Crystal record: PtZnGa2 (P-3m1)

PtZnGa2 was derived from PtZnSn2 (P-3m1; itself made from SnCu by substitution) by replacing Sn by Ga.

How was it computed?
We optimised the atoms and lattice with plane-wave PBE in Quantum ESPRESSO, keeping the symmetry. For comparison we relaxed it with the machine-learned potential PET-OMAD-S and r2SCAN (GPAW).

Computing times, on virtual CPUs of a shared server
Method | k-points | One run
PBE (Quantum ESPRESSO) | 9×9×7 | 2.8 min on 2 CPUs
r2SCAN (GPAW) | 9×9×7 | not given
PET-OMAD-S | n/a | under 1 s on 1 CPU
One run is the wall time to compute the 4-atom cell from scratch, at fixed geometry with those k-points, plus any analysis of its bands, orbitals and charges, which differs between methods.

The density of states is a broadened average over interpolated bands, and can be 20% or more from the value at the Fermi level itself. The Fermi velocity is from interpolated bands, which at times puts it 10 to 20% too low.

Where are the atoms?
The crystal is trigonal (P-3m1). Its primitive cell in extended XYZ format, in Å:
4
Lattice="4.0329 0 0 -2.0164 3.4926 0 0 0 5.1613" pbc="T T T"
Zn 0 0 0
Ga 0 2.328 1.431
Ga 2.016 1.164 3.73
Pt 0 0 2.581

What is known of its stability?
At 0 K, PBE finds no imaginary vibration at the zone centre, though local-orbital PBE in the program SIESTA finds almost no stiffness against one strain.

What does the calculation predict?
Property | PBE | PET-OMAD-S | r2SCAN
Formation energy (eV/atom) | −0.328 | −0.323 | −0.368
Volume per atom (Å³) | 18.17 | 17.39 | 17.42
Density of states at E_F (states/eV per atom) | 0.46 | n/a | 0.41
Highest phonon at Γ (cm⁻¹) | 229 | 250 | n/a
Mean Fermi velocity (10⁵ m/s) | 8.3 | n/a | 9.1

It has no band gap in PBE, and the states at the Fermi level are mainly Ga p.